Relaxed structures from a DFT study of Co on Ge's site in GeSi (F-43m)

They can include metastable forms and reference structures, such as a clean host or a free molecule. Learned potentials proposed many of the starting structures, and made any amorphous part.

A periodic cell (CoGe63Si64, charge -1), relaxed in r2SCAN:
128
Lattice="-11.0936 0 11.0936 0 11.0936 11.0936 -11.0936 11.0936 0" pbc="T T T"
Ge -11.098 8.401 2.716
Ge -2.758 5.491 2.758
Ge -8.325 5.557 2.768
Ge -5.533 8.297 2.769
Ge -8.244 11.08 2.853
Si -12.471 12.474 4.147
Si -4.162 4.139 4.162
Si -6.93 6.924 4.164
Si -9.689 9.693 4.175
Ge -5.546 5.534 5.548
Ge -13.86 8.326 5.54
Ge -2.768 8.3 5.534
Ge -11.089 11.088 5.546
Ge -5.549 11.081 5.546
Ge -13.854 13.856 5.545
Ge -8.323 8.296 5.564
Ge -8.318 13.875 5.555
Ge -11.088 16.647 5.557
Si -6.932 4.139 6.932
Si -4.163 6.927 6.931
Si -12.475 9.706 6.939
Si -6.934 9.692 6.936
Si -15.256 12.483 6.932
Si -9.706 12.478 6.935
Si -12.483 15.258 6.936
Si -9.704 6.904 6.95
Ge -2.854 11.087 8.239
Ge -8.335 5.492 8.337
Ge -2.768 5.558 8.327
Ge -16.65 8.328 8.329
Ge -11.094 8.306 8.324
Ge -5.558 8.3 8.327
Ge -13.867 11.097 8.322
Ge -8.318 11.089 8.32
Ge -16.645 13.856 8.334
Ge -11.092 13.871 8.32
Ge -8.333 16.667 8.333
Si -9.726 4.09 9.722
Si -12.477 6.912 9.711
Si -6.947 6.905 9.703
Si -15.249 9.706 9.713
Si -9.706 9.699 9.705
Si -4.164 9.696 9.692
Si -18.045 12.474 9.717
Si -12.478 12.484 9.709
Si -6.933 12.479 9.706
Si -15.253 15.258 9.705
Si -9.714 15.264 9.714
Si -12.483 18.058 9.706
Co -11.103 0.259 11.091
Ge -11.094 5.511 11.094
Ge -13.864 8.306 11.094
Ge -8.323 8.306 11.092
Ge -19.48 8.405 11.09
Ge -2.707 8.406 11.104
Ge -16.644 11.089 11.099
Ge -11.094 11.089 11.094
Ge -5.543 11.088 11.088
Ge -19.452 13.798 11.139
Ge -13.869 13.871 11.096
Ge -8.32 13.872 11.091
Ge -16.632 16.647 11.1
Ge -11.095 16.666 11.094
Si -12.266 21.005 12.285
Si -12.465 4.089 12.461
Si -15.238 6.904 12.483
Si -9.711 6.915 12.475
Si -18.017 9.694 12.497
Si -12.482 9.699 12.482
Si -6.938 9.706 12.473
Si -20.785 12.246 12.503
Si -15.253 12.477 12.481
Si -9.709 12.485 12.477
Si -4.143 12.473 12.467
Si -18.038 15.242 12.48
Si -12.475 15.264 12.473
Si -6.934 15.257 12.482
Si -15.22 18.067 12.463
Si -9.706 18.055 12.484
Ge -22.143 13.801 13.836
Ge -13.804 22.178 13.804
Ge -11.096 8.305 13.864
Ge -5.54 8.325 13.859
Ge -13.868 11.089 13.87
Ge -8.322 11.096 13.865
Ge -16.635 13.874 13.868
Ge -11.096 13.872 13.867
Ge -5.542 13.855 13.853
Ge -19.409 16.639 13.872
Ge -13.855 16.666 13.855
Si -12.484 6.905 15.239
Si -9.713 9.705 15.248
Si -20.799 15.243 15.246
Si -15.247 15.275 15.238
Si -12.462 18.068 15.221
Si -15.227 20.807 15.226
Si -15.252 9.692 15.252
Si -17.994 12.494 15.287
Si -12.481 12.48 15.253
Si -6.932 12.482 15.254
Si -9.705 15.258 15.252
Si -18.022 18.036 15.257
Ge -8.329 8.324 16.646
Ge -11.1 11.087 16.642
Ge -13.874 13.88 16.627
Ge -8.333 13.856 16.643
Ge -16.642 16.642 16.64
Ge -11.098 16.65 16.628
Ge -16.641 22.184 16.64
Si -12.496 9.697 18.02
Si -15.29 12.498 17.988
Si -9.719 12.475 18.039
Si -18.04 15.275 18.038
Si -12.484 15.25 18.025
Si -15.261 18.04 18.022
Si -20.82 18.069 18.061
Si -18.057 20.807 18.053
Ge -11.142 13.813 19.432
Ge -16.649 13.877 19.409
Ge -13.875 16.642 19.404
Ge -11.088 8.405 19.48
Ge -19.479 22.18 19.475
Si -12.5 12.274 20.762
Si -15.249 15.248 20.797
Si -18.063 18.071 20.821
Si -21.006 21.011 21.01
Ge -13.839 13.805 22.136
Ge -16.652 16.649 22.181

A periodic cell (CoGe63Si64, charge +1), relaxed in r2SCAN:
128
Lattice="-11.0936 0 11.0936 0 11.0936 11.0936 -11.0936 11.0936 0" pbc="T T T"
Ge -2.752 2.752 0.012
Ge -5.548 5.549 0.006
Ge -8.345 8.345 0.013
Ge -2.747 0.011 2.745
Ge -5.548 2.777 2.777
Ge -0.012 2.751 2.75
Ge -8.317 5.547 2.777
Ge -2.776 5.55 2.775
Ge -11.083 8.343 2.751
Ge -5.544 8.318 2.775
Ge -8.341 11.082 2.752
Si -4.16 4.163 4.159
Si -6.934 6.937 4.16
Si -9.708 9.708 4.162
Si -12.48 12.479 4.162
Ge -5.548 0.005 5.546
Ge -8.317 2.777 5.546
Ge -2.779 2.777 5.547
Ge -11.089 5.549 5.546
Ge -5.547 5.549 5.547
Ge -0.007 5.549 5.547
Ge -13.865 8.324 5.544
Ge -8.32 8.319 5.549
Ge -2.775 8.318 5.544
Ge -11.094 11.095 5.548
Ge -5.548 11.083 5.546
Ge -8.324 13.865 5.545
Si -6.935 4.163 6.934
Si -9.71 6.936 6.935
Si -4.161 6.938 6.934
Si -12.48 9.709 6.934
Si -6.937 9.709 6.937
Si -15.253 12.478 6.934
Si -9.708 12.481 6.936
Si -12.48 15.253 6.934
Ge -8.347 0.014 8.346
Ge -11.083 2.754 8.34
Ge -5.547 2.777 8.316
Ge -13.866 5.549 8.322
Ge -2.779 5.547 8.317
Ge -8.32 5.55 8.32
Ge -16.643 8.324 8.322
Ge -11.095 8.323 8.321
Ge -5.55 8.319 8.32
Ge -0.014 8.345 8.344
Ge -13.866 11.095 8.321
Ge -8.324 11.095 8.323
Ge -2.753 11.083 8.34
Ge -11.095 13.867 8.32
Ge -5.546 13.866 8.324
Ge -8.324 16.642 8.323
Si -9.708 4.163 9.708
Si -12.48 6.937 9.707
Si -6.936 6.936 9.71
Si -15.253 9.709 9.707
Si -9.709 9.708 9.708
Si -4.162 9.707 9.707
Si -18.024 12.48 9.709
Si -12.48 12.481 9.707
Si -6.937 12.482 9.707
Si -15.254 15.254 9.709
Si -9.709 15.252 9.707
Si -12.481 18.025 9.708
Co -11.095 0.011 11.092
Ge -8.342 2.753 11.083
Ge -11.095 5.55 11.093
Ge -5.548 5.548 11.09
Ge -13.866 8.323 11.092
Ge -8.322 8.323 11.095
Ge -2.752 8.342 11.084
Ge -16.637 11.096 11.095
Ge -11.094 11.097 11.093
Ge -5.55 11.095 11.091
Ge -13.867 13.868 11.092
Ge -8.322 13.868 11.094
Ge -11.095 16.639 11.093
Si -20.886 12.393 12.389
Si -12.389 20.884 12.388
Si -12.479 4.164 12.479
Si -15.251 6.936 12.477
Si -9.709 6.936 12.479
Si -18.024 9.708 12.479
Si -12.479 9.708 12.478
Si -6.935 9.709 12.479
Si -15.251 12.482 12.48
Si -9.708 12.482 12.48
Si -4.164 12.479 12.478
Si -18.037 15.248 12.484
Si -12.48 15.253 12.479
Si -6.935 15.253 12.479
Si -15.245 18.038 12.485
Si -9.709 18.025 12.48
Ge -8.322 5.549 13.864
Ge -11.093 8.324 13.865
Ge -5.546 8.323 13.864
Ge -13.865 11.095 13.864
Ge -8.323 11.095 13.866
Ge -16.644 13.867 13.863
Ge -11.094 13.868 13.866
Ge -13.866 16.643 13.865
Si -15.25 9.71 15.249
Si -18.035 12.488 15.246
Si -20.795 15.246 15.242
Si -12.486 18.038 15.243
Si -15.243 20.798 15.241
Si -12.478 6.937 15.25
Si -9.709 9.709 15.253
Si -12.481 12.482 15.251
Si -6.936 12.479 15.252
Si -15.254 15.254 15.252
Si -9.709 15.254 15.253
Si -18.023 18.026 15.257
Ge -8.323 8.324 16.642
Ge -11.097 11.096 16.638
Ge -13.865 13.867 16.643
Ge -16.641 16.635 16.642
Si -12.48 9.709 18.023
Si -15.247 12.488 18.034
Si -9.709 12.48 18.023
Si -12.486 15.249 18.036
Si -18.028 15.253 18.027
Si -20.795 18.037 18.036
Si -15.257 18.027 18.023
Si -18.037 20.798 18.037
Si -15.244 15.246 20.795
Si -18.037 18.037 20.795
Si -12.391 12.394 20.885
Si -20.892 20.89 20.892

A periodic cell (CoGe63Si64, charge -2, atomic moments summing to 0.8 μB), relaxed in r2SCAN:
128
Lattice="-11.0936 0 11.0936 0 11.0936 11.0936 -11.0936 11.0936 0" pbc="T T T"
Si -9.695 9.704 4.15
Si -12.481 12.49 4.148
Si -4.16 4.156 4.161
Si -6.935 6.932 4.161
Ge -5.549 5.543 5.549
Ge -13.861 8.332 5.528
Ge -11.088 11.097 5.532
Ge -8.325 8.318 5.552
Ge -13.865 13.863 5.55
Si -6.939 4.153 6.938
Si -9.704 6.922 6.938
Si -4.16 6.932 6.935
Si -12.474 9.713 6.926
Si -6.93 9.705 6.931
Si -15.261 12.481 6.937
Si -9.707 12.484 6.928
Si -12.483 15.26 6.935
Ge -8.337 5.52 8.337
Ge -11.094 8.318 8.319
Ge -5.55 8.318 8.326
Ge -13.868 11.091 8.32
Ge -8.317 11.098 8.318
Ge -16.656 13.856 8.334
Ge -11.09 13.874 8.322
Ge -13.862 16.649 8.331
Si -9.721 4.113 9.719
Si -12.478 6.928 9.71
Si -6.938 6.922 9.704
Si -15.263 9.711 9.711
Si -9.705 9.708 9.705
Si -4.147 9.707 9.694
Si -18.061 12.471 9.712
Si -12.482 12.485 9.706
Si -6.927 12.485 9.706
Si -15.259 15.256 9.706
Si -9.708 15.271 9.709
Si -12.478 18.062 9.7
Co -11.069 0.168 11.052
Ge -11.097 5.527 11.095
Ge -13.871 8.319 11.093
Ge -8.319 8.319 11.094
Ge -16.658 11.094 11.099
Ge -11.095 11.095 11.094
Ge -5.531 11.098 11.088
Ge -19.467 13.804 11.136
Ge -13.868 13.873 11.098
Ge -8.32 13.874 11.089
Ge -16.634 16.65 11.102
Ge -11.092 16.669 11.093
Ge -13.792 19.502 11.11
Si -12.28 21.03 12.289
Si -12.475 4.119 12.474
Si -15.254 6.925 12.484
Si -9.711 6.927 12.476
Si -18.049 9.702 12.483
Si -12.484 9.707 12.482
Si -6.926 9.713 12.473
Si -20.872 12.321 12.476
Si -15.261 12.482 12.479
Si -9.705 12.485 12.48
Si -4.146 12.49 12.479
Si -18.041 15.241 12.469
Si -12.475 15.27 12.475
Si -6.934 15.26 12.482
Si -15.217 18.071 12.453
Si -9.699 18.062 12.479
Ge -11.11 19.498 13.796
Ge -13.803 22.178 13.804
Ge -13.856 5.527 13.856
Ge -16.643 8.322 13.862
Ge -11.094 8.318 13.868
Ge -5.528 8.331 13.859
Ge -19.391 11.112 13.893
Ge -13.872 11.098 13.87
Ge -8.32 11.092 13.867
Ge -22.148 13.834 13.851
Ge -16.64 13.881 13.869
Ge -11.097 13.873 13.866
Ge -5.548 13.863 13.864
Ge -19.41 16.639 13.867
Ge -8.33 16.648 13.861
Ge -13.858 16.671 13.857
Si -20.81 15.256 15.25
Si -15.245 15.276 15.241
Si -18.022 18.04 15.244
Si -12.456 18.07 15.217
Si -15.222 20.828 15.222
Si -12.484 6.926 15.253
Si -15.258 9.705 15.257
Si -9.712 9.711 15.259
Si -18.013 12.489 15.264
Si -12.48 12.483 15.258
Si -6.936 12.482 15.259
Si -9.707 15.257 15.258
Ge -13.862 8.323 16.643
Ge -16.643 11.102 16.64
Ge -19.411 13.879 16.639
Ge -13.871 13.883 16.635
Ge -22.179 16.647 16.646
Ge -16.638 16.653 16.636
Ge -11.103 16.652 16.632
Ge -19.411 19.417 16.643
Ge -16.636 22.179 16.635
Ge -11.1 11.095 16.654
Ge -8.335 13.857 16.652
Si -12.483 9.704 18.047
Si -15.267 12.491 18.008
Si -12.472 15.246 18.035
Si -18.031 15.27 18.028
Si -15.246 18.041 18.02
Si -20.816 18.052 18.04
Si -18.043 20.816 18.041
Si -9.714 12.472 18.057
Ge -13.895 11.116 19.385
Ge -16.64 13.881 19.408
Ge -13.869 16.641 19.408
Ge -19.415 16.662 19.413
Ge -16.646 19.417 19.409
Ge -11.138 13.812 19.456
Ge -22.148 19.464 19.455
Ge -19.466 22.147 19.464
Si -15.254 15.259 20.807
Si -18.041 18.051 20.814
Si -12.484 12.341 20.856
Si -20.964 20.941 20.968
Ge -13.856 13.841 22.145
Ge -19.454 19.461 22.147
Ge -16.648 16.649 22.178

A periodic cell (CoGe63Si64, atomic moments summing to 0.8 μB), relaxed in r2SCAN:
128
Lattice="-11.0936 0 11.0936 0 11.0936 11.0936 -11.0936 11.0936 0" pbc="T T T"
Co -0.02 0.023 0.018
Ge -8.357 8.361 0.002
Ge -5.543 2.771 2.771
Ge -8.318 5.549 2.772
Ge -2.77 5.541 2.77
Ge -11.097 8.345 2.751
Ge -5.545 8.319 2.773
Si -4.159 4.159 4.159
Si -6.934 6.936 4.16
Si -9.707 9.709 4.155
Si -12.476 12.478 4.153
Ge -5.549 0.002 5.549
Ge -8.317 2.773 5.544
Ge -2.772 2.771 5.543
Ge -5.545 5.548 5.546
Ge -11.091 5.553 5.542
Ge -13.869 8.326 5.544
Ge -8.321 8.322 5.547
Ge -2.773 8.319 5.545
Ge -11.09 11.097 5.547
Ge -5.548 11.089 5.547
Si -6.934 4.162 6.934
Si -9.707 6.934 6.935
Si -4.159 6.936 6.934
Si -12.478 9.709 6.931
Si -6.937 9.709 6.937
Si -15.251 12.479 6.933
Si -9.707 12.485 6.936
Si -12.479 15.255 6.931
Ge -8.351 0.004 8.35
Ge -5.546 2.773 8.317
Ge -13.868 5.547 8.32
Ge -8.321 5.545 8.322
Ge -2.772 5.549 8.319
Ge -16.648 8.327 8.321
Ge -11.095 8.322 8.321
Ge -5.546 8.322 8.321
Ge -13.865 11.094 8.322
Ge -8.323 11.096 8.323
Ge -11.092 13.873 8.323
Si -9.708 4.153 9.707
Si -12.479 6.932 9.708
Si -6.933 6.934 9.708
Si -15.257 9.71 9.709
Si -9.708 9.707 9.708
Si -4.155 9.709 9.708
Si -18.029 12.483 9.708
Si -12.48 12.485 9.707
Si -6.937 12.486 9.706
Si -15.254 15.257 9.707
Si -9.709 15.264 9.709
Si -12.483 18.039 9.706
Ge -11.094 5.54 11.092
Ge -16.647 5.556 11.094
Ge -5.544 5.553 11.093
Ge -13.868 8.321 11.092
Ge -8.321 8.321 11.095
Ge -2.753 8.343 11.098
Ge -16.642 11.098 11.098
Ge -11.094 11.097 11.094
Ge -5.546 11.099 11.089
Ge -19.429 13.851 11.097
Ge -13.865 13.874 11.095
Ge -8.323 13.874 11.092
Ge -11.094 16.653 11.094
Si -20.877 12.403 12.384
Si -12.39 20.886 12.386
Si -12.477 4.15 12.477
Si -15.252 6.932 12.48
Si -9.709 6.93 12.478
Si -18.03 9.709 12.483
Si -12.48 9.706 12.479
Si -6.931 9.71 12.477
Si -15.252 12.485 12.48
Si -9.707 12.485 12.479
Si -4.152 12.478 12.476
Si -18.031 15.254 12.478
Si -12.478 15.263 12.478
Si -6.931 15.255 12.479
Si -15.246 18.042 12.481
Si -9.707 18.038 12.483
Ge -19.438 11.099 13.842
Ge -22.18 13.844 13.843
Ge -13.841 22.182 13.842
Ge -8.321 5.546 13.867
Ge -11.092 8.32 13.866
Ge -5.545 8.325 13.868
Ge -13.865 11.096 13.864
Ge -8.322 11.093 13.864
Ge -16.644 13.872 13.864
Ge -11.095 13.873 13.864
Ge -13.868 16.649 13.865
Si -18.036 12.488 15.245
Si -12.48 12.484 15.25
Si -6.933 12.479 15.25
Si -20.803 15.252 15.249
Si -12.484 18.042 15.244
Si -15.247 20.809 15.246
Si -12.48 6.932 15.251
Si -15.251 9.709 15.251
Si -9.71 9.71 15.255
Si -15.254 15.258 15.252
Si -9.706 15.256 15.252
Si -18.03 18.032 15.257
Ge -11.094 5.556 16.646
Ge -8.323 8.328 16.647
Ge -11.098 11.098 16.641
Ge -19.416 13.873 16.639
Ge -13.866 13.871 16.64
Ge -16.641 16.643 16.64
Si -12.483 9.709 18.029
Si -15.246 12.488 18.034
Si -9.707 12.484 18.028
Si -18.03 15.262 18.029
Si -12.482 15.254 18.029
Si -15.258 18.032 18.027
Si -20.804 18.051 18.045
Si -18.041 20.812 18.041
Ge -11.095 8.36 19.449
Ge -13.843 11.098 19.436
Ge -16.64 13.873 19.414
Ge -11.097 13.851 19.427
Ge -19.417 16.653 19.416
Si -15.25 15.254 20.8
Si -18.046 18.052 20.804
Si -12.388 12.403 20.875
Si -20.911 20.925 20.91
Ge -13.844 13.844 22.179

A periodic cell (CoGe26Si27, charge +1), relaxed in HSE06:
54
Lattice="-8.3202 0 8.3202 0 8.3202 8.3202 -8.3202 8.3202 0" pbc="T T T"
Ge -2.74 2.747 0.018
Ge -0.03 2.756 2.74
Ge -2.791 0.054 2.783
Ge -5.549 2.801 2.763
Ge -8.309 5.562 2.77
Si -4.161 4.178 4.152
Si -6.929 6.954 4.151
Si -9.705 9.719 4.176
Ge -5.533 0.053 5.522
Ge -2.775 2.799 5.54
Ge -5.543 5.563 5.532
Ge -8.319 8.317 5.546
Ge -5.553 11.084 5.546
Ge -8.296 2.746 5.571
Ge -11.082 5.539 5.553
Si -6.93 4.176 6.918
Si -9.704 6.939 6.934
Si -4.158 6.953 6.915
Si -12.461 9.719 6.929
Si -6.938 9.707 6.933
Si -9.701 12.487 6.931
Ge -5.577 2.753 8.283
Ge -8.319 5.544 8.312
Ge -13.87 5.565 8.328
Ge -2.772 5.567 8.291
Ge -11.094 8.317 8.316
Ge -5.547 8.317 8.311
Ge -8.32 11.096 8.314
Co -8.313 16.521 8.323
Si -15.377 9.602 9.583
Si -9.714 4.178 9.702
Si -6.937 6.939 9.693
Si -12.488 6.953 9.707
Si -9.704 9.708 9.693
Si -4.18 9.721 9.696
Si -12.489 12.46 9.713
Si -6.942 12.492 9.694
Si -9.69 15.314 9.688
Ge -5.557 5.54 11.075
Ge -11.103 5.562 11.089
Ge -13.896 8.347 11.06
Ge -8.322 8.318 11.08
Ge -11.086 11.084 11.084
Si -6.936 9.721 12.45
Si -9.717 6.952 12.47
Si -12.478 9.717 12.476
Si -15.243 12.461 12.463
Si -9.715 12.459 12.489
Si -12.48 15.212 12.475
Ge -8.341 5.565 13.857
Ge -11.06 8.345 13.89
Si -12.468 12.459 15.237
Si -15.277 15.316 15.259
Si -9.574 9.588 15.375

A periodic cell (CoGe26Si27, charge -1), relaxed in HSE06:
54
Lattice="-8.3202 0 8.3202 0 8.3202 8.3202 -8.3202 8.3202 0" pbc="T T T"
Ge -2.726 0.027 2.726
Ge -2.753 5.493 2.757
Ge -8.268 11.024 2.755
Ge -5.463 8.282 2.857
Si -4.159 4.14 4.16
Si -6.92 6.908 4.176
Si -9.696 9.715 4.168
Ge -2.845 8.286 5.474
Ge -5.595 0.027 5.593
Ge -5.562 5.493 5.567
Ge -8.313 8.305 5.552
Ge -11.079 11.097 5.563
Ge -5.552 11.107 5.555
Si -6.946 4.081 6.941
Si -9.697 6.917 6.944
Si -4.171 6.91 6.924
Si -12.475 9.713 6.945
Si -6.938 9.715 6.941
Si -9.706 12.52 6.933
Co -8.325 0.268 8.318
Ge -8.32 5.492 8.32
Ge -11.089 8.304 8.327
Ge -5.549 8.305 8.316
Ge -8.317 11.118 8.323
Ge -11.032 13.944 8.346
Ge -13.896 11.018 8.37
Si -9.498 15.473 9.524
Si -9.697 4.08 9.697
Si -12.466 6.908 9.72
Si -6.942 6.916 9.698
Si -15.234 9.441 9.744
Si -9.699 9.714 9.701
Si -4.163 9.719 9.693
Si -12.471 12.496 9.695
Si -6.931 12.527 9.71
Ge -8.349 13.94 11.043
Ge -8.324 8.305 11.09
Ge -11.086 11.107 11.086
Ge -5.561 11.098 11.078
Ge -13.858 13.865 11.101
Si -9.717 6.911 12.468
Si -12.475 9.741 12.485
Si -6.947 9.72 12.475
Si -15.263 12.499 12.494
Si -9.699 12.508 12.461
Si -12.48 15.277 12.481
Ge -8.381 11.041 13.873
Ge -16.613 13.942 13.924
Ge -11.101 13.868 13.86
Si -9.731 9.491 15.211
Si -12.495 12.505 15.264
Si -15.445 15.474 15.454
Ge -11.077 11.034 16.581
Ge -13.922 13.944 16.612

A periodic cell (CoGe26Si27, charge -2, net moment 1 μB), relaxed in HSE06:
54
Lattice="-8.3202 0 8.3202 0 8.3202 8.3202 -8.3202 8.3202 0" pbc="T T T"
Ge -2.752 5.516 2.766
Si -6.912 6.911 4.15
Si -4.153 4.15 4.167
Si -9.686 9.7 4.15
Ge -8.303 8.295 5.543
Ge -11.098 11.053 5.548
Ge -5.551 5.516 5.571
Ge -8.293 13.876 5.602
Si -6.932 4.107 6.95
Si -9.698 6.923 6.942
Si -4.13 6.912 6.93
Si -6.921 9.695 6.938
Si -9.715 12.459 6.923
Si -12.496 9.696 6.957
Co -8.322 0.164 8.32
Ge -8.311 5.516 8.329
Ge -11.098 8.294 8.337
Ge -5.526 8.295 8.32
Ge -8.311 11.081 8.329
Ge -11.032 13.879 8.348
Ge -5.591 13.882 8.307
Ge -13.861 11.065 8.389
Si -9.473 15.323 9.499
Si -9.69 4.108 9.708
Si -12.494 6.912 9.727
Si -6.926 6.924 9.715
Si -15.275 9.604 9.7
Si -9.702 9.695 9.718
Si -4.129 9.698 9.699
Si -12.456 12.496 9.709
Si -6.909 12.463 9.731
Ge -10.993 16.612 11.012
Ge -13.852 8.333 11.111
Ge -8.32 8.296 11.115
Ge -16.574 11.069 11.106
Ge -11.089 11.085 11.11
Ge -5.53 11.052 11.107
Ge -13.843 13.867 11.117
Ge -8.331 13.879 11.055
Si -9.711 6.91 12.507
Si -12.472 9.683 12.488
Si -6.939 9.7 12.508
Si -15.251 12.495 12.505
Si -9.689 12.499 12.471
Si -12.469 15.294 12.491
Ge -11.094 8.332 13.864
Ge -13.85 11.086 13.871
Ge -8.369 11.073 13.87
Ge -11.098 13.863 13.863
Ge -13.951 16.61 13.965
Si -9.684 9.625 15.265
Si -12.488 12.499 15.273
Si -15.47 15.322 15.479
Ge -11.085 11.07 16.59

A periodic cell (CoGe26Si27, charge -3), relaxed in HSE06:
54
Lattice="-8.3202 0 8.3202 0 8.3202 8.3202 -8.3202 8.3202 0" pbc="T T T"
Si -6.919 6.916 4.119
Si -9.689 9.707 4.131
Si -4.154 4.153 4.167
Ge -8.308 8.296 5.531
Ge -11.097 11.049 5.55
Ge -5.548 5.544 5.56
Ge -8.276 13.868 5.607
Si -6.92 4.119 6.937
Si -9.702 6.922 6.94
Si -4.102 6.913 6.931
Si -6.919 9.691 6.937
Si -9.719 12.467 6.923
Si -12.517 9.704 6.955
Co -8.297 0.126 8.321
Ge -8.312 5.513 8.331
Ge -11.113 8.295 8.334
Ge -5.51 8.295 8.322
Ge -8.314 11.082 8.327
Ge -5.604 13.879 8.279
Ge -13.88 11.069 8.4
Ge -11.016 13.884 8.37
Si -9.405 15.344 9.436
Si -15.358 9.584 9.629
Si -9.707 4.118 9.72
Si -12.53 6.917 9.72
Si -6.921 6.925 9.719
Si -9.706 9.691 9.721
Si -4.111 9.702 9.707
Si -12.458 12.493 9.707
Si -6.911 12.473 9.728
Ge -8.357 13.878 11.041
Ge -10.967 16.588 10.99
Ge -11.085 5.544 11.089
Ge -8.32 8.294 11.128
Ge -13.892 8.373 11.074
Ge -16.567 11.077 11.092
Ge -11.097 11.083 11.117
Ge -5.535 11.053 11.105
Ge -13.835 13.864 11.121
Si -9.712 6.912 12.534
Si -12.471 9.665 12.489
Si -6.935 9.703 12.526
Si -15.247 12.491 12.498
Si -9.688 12.487 12.481
Si -12.469 15.314 12.491
Ge -11.056 8.37 13.902
Ge -13.842 11.082 13.864
Ge -8.377 11.065 13.894
Ge -11.104 13.858 13.857
Ge -13.975 16.587 13.99
Si -12.478 12.486 15.274
Si -9.588 9.571 15.36
Si -15.537 15.323 15.529
Ge -11.063 11.059 16.58

A periodic cell (CoGe26Si27, charge -1, net moment 2 μB), relaxed in HSE06:
54
Lattice="-8.3202 0 8.3202 0 8.3202 8.3202 -8.3202 8.3202 0" pbc="T T T"
Ge -2.718 0.004 2.721
Ge -5.535 2.754 2.783
Si -6.924 6.949 4.14
Si -9.692 9.717 4.145
Si -4.161 4.174 4.16
Ge -2.788 2.751 5.535
Ge -5.548 5.561 5.549
Ge -8.315 8.318 5.54
Ge -5.602 0.003 5.599
Ge -8.325 13.86 5.553
Si -6.931 4.16 6.93
Si -9.707 6.943 6.934
Si -4.136 6.949 6.922
Si -12.499 9.714 6.949
Si -6.926 9.713 6.929
Si -9.721 12.462 6.918
Ge -8.319 5.546 8.32
Ge -11.103 8.317 8.325
Ge -5.537 8.315 8.316
Ge -13.883 11.091 8.349
Ge -8.32 11.09 8.32
Ge -11.079 13.864 8.316
Ge -5.559 13.864 8.32
Co -8.314 16.621 8.326
Si -15.325 9.662 9.646
Si -9.612 15.232 9.623
Si -9.709 4.161 9.709
Si -12.505 6.949 9.716
Si -6.933 6.942 9.709
Si -9.713 9.714 9.712
Si -4.143 9.716 9.691
Si -12.482 12.487 9.7
Si -6.921 12.465 9.719
Ge -11.095 5.561 11.089
Ge -8.325 8.318 11.102
Ge -13.889 8.376 11.075
Ge -16.612 11.095 11.081
Ge -11.1 11.102 11.104
Ge -13.86 13.873 11.099
Ge -8.317 13.859 11.088
Si -9.718 6.947 12.498
Si -12.479 9.694 12.482
Si -6.947 9.718 12.495
Si -15.26 12.488 12.477
Si -9.696 12.486 12.486
Si -12.477 15.272 12.482
Ge -11.068 8.375 13.888
Ge -13.857 11.102 13.861
Ge -8.349 11.091 13.883
Ge -11.097 13.87 13.865
Si -9.631 9.657 15.32
Si -12.474 12.485 15.266
Si -15.348 15.231 15.338
Ge -11.073 11.087 16.611

A periodic cell (CoGe26Si27, charge -3, net moment 2 μB), relaxed in HSE06:
54
Lattice="-8.3202 0 8.3202 0 8.3202 8.3202 -8.3202 8.3202 0" pbc="T T T"
Si -6.934 6.921 4.137
Si -9.711 9.711 4.144
Si -4.16 4.167 4.159
Ge -8.317 8.31 5.539
Ge -5.565 5.533 5.563
Ge -11.082 11.095 5.556
Si -6.935 4.108 6.94
Si -9.709 6.921 6.93
Si -4.14 6.917 6.936
Si -12.493 9.712 6.929
Si -6.926 9.713 6.927
Si -9.704 12.517 6.936
Co -8.335 0.166 8.307
Ge -8.319 5.516 8.322
Ge -11.098 8.31 8.322
Ge -5.538 8.31 8.32
Ge -8.319 11.098 8.322
Ge -13.872 11.05 8.381
Ge -11.036 13.912 8.382
Si -9.553 15.424 9.557
Si -9.7 4.107 9.705
Si -12.499 6.921 9.707
Si -6.928 6.921 9.712
Si -15.297 9.591 9.661
Si -9.712 9.713 9.716
Si -4.143 9.71 9.714
Si -12.466 12.491 9.679
Si -6.935 12.521 9.706
Ge -8.381 13.915 11.038
Ge -11.074 5.533 11.077
Ge -13.87 8.337 11.089
Ge -8.319 8.309 11.104
Ge -16.579 11.048 11.086
Ge -11.106 11.095 11.113
Ge -5.558 11.093 11.084
Ge -13.855 13.841 11.108
Ge -11.057 16.588 11.06
Si -9.704 6.919 12.503
Si -12.479 9.669 12.48
Si -6.926 9.709 12.499
Si -15.283 12.489 12.495
Si -9.674 12.492 12.467
Si -12.478 15.276 12.482
Ge -11.094 8.331 13.869
Ge -13.848 11.095 13.853
Ge -8.376 11.057 13.872
Ge -11.103 13.839 13.857
Ge -16.578 13.913 13.926
Ge -13.899 16.588 13.906
Si -9.683 9.619 15.278
Si -12.495 12.493 15.286
Si -15.403 15.425 15.41
Ge -11.09 11.059 16.584
Ge -13.921 13.916 16.581

A periodic cell (CoGe26Si27, charge -2, net moment 3 μB), relaxed in HSE06:
54
Lattice="-8.3202 0 8.3202 0 8.3202 8.3202 -8.3202 8.3202 0" pbc="T T T"
Si -6.933 6.944 4.128
Si -9.71 9.72 4.144
Si -4.162 4.181 4.159
Ge -2.77 2.781 5.549
Ge -5.553 5.567 5.549
Ge -8.32 8.318 5.534
Si -6.927 4.15 6.926
Si -9.706 6.938 6.934
Si -4.132 6.943 6.931
Si -12.494 9.72 6.93
Si -6.933 9.71 6.934
Si -9.706 12.508 6.934
Ge -8.319 5.533 8.321
Ge -11.106 8.318 8.32
Ge -5.534 8.318 8.322
Ge -8.32 11.102 8.321
Co -8.315 16.59 8.326
Ge -13.888 11.07 8.352
Ge -11.079 13.878 8.357
Si -15.336 9.644 9.625
Si -9.713 4.15 9.714
Si -12.511 6.944 9.709
Si -6.933 6.937 9.708
Si -9.706 9.71 9.708
Si -4.144 9.72 9.71
Si -12.486 12.473 9.689
Si -6.935 12.512 9.705
Si -9.66 15.308 9.659
Ge -11.09 5.566 11.089
Ge -8.318 8.318 11.107
Ge -13.894 8.376 11.067
Ge -16.607 11.071 11.072
Ge -11.098 11.092 11.103
Ge -5.552 11.101 11.088
Ge -13.865 13.853 11.096
Ge -8.361 13.879 11.079
Ge -11.082 16.613 11.083
Si -9.709 6.943 12.509
Si -12.477 9.685 12.483
Si -6.929 9.72 12.497
Si -15.272 12.474 12.475
Si -9.685 12.473 12.49
Si -12.479 15.263 12.482
Ge -11.064 8.373 13.897
Ge -13.859 11.092 13.862
Ge -8.354 11.068 13.892
Ge -16.603 13.878 13.882
Ge -11.093 13.853 13.867
Ge -13.877 16.614 13.879
Si -9.62 9.637 15.34
Si -12.471 12.472 15.275
Si -15.302 15.308 15.301
Ge -11.068 11.067 16.608
Ge -13.88 13.879 16.601
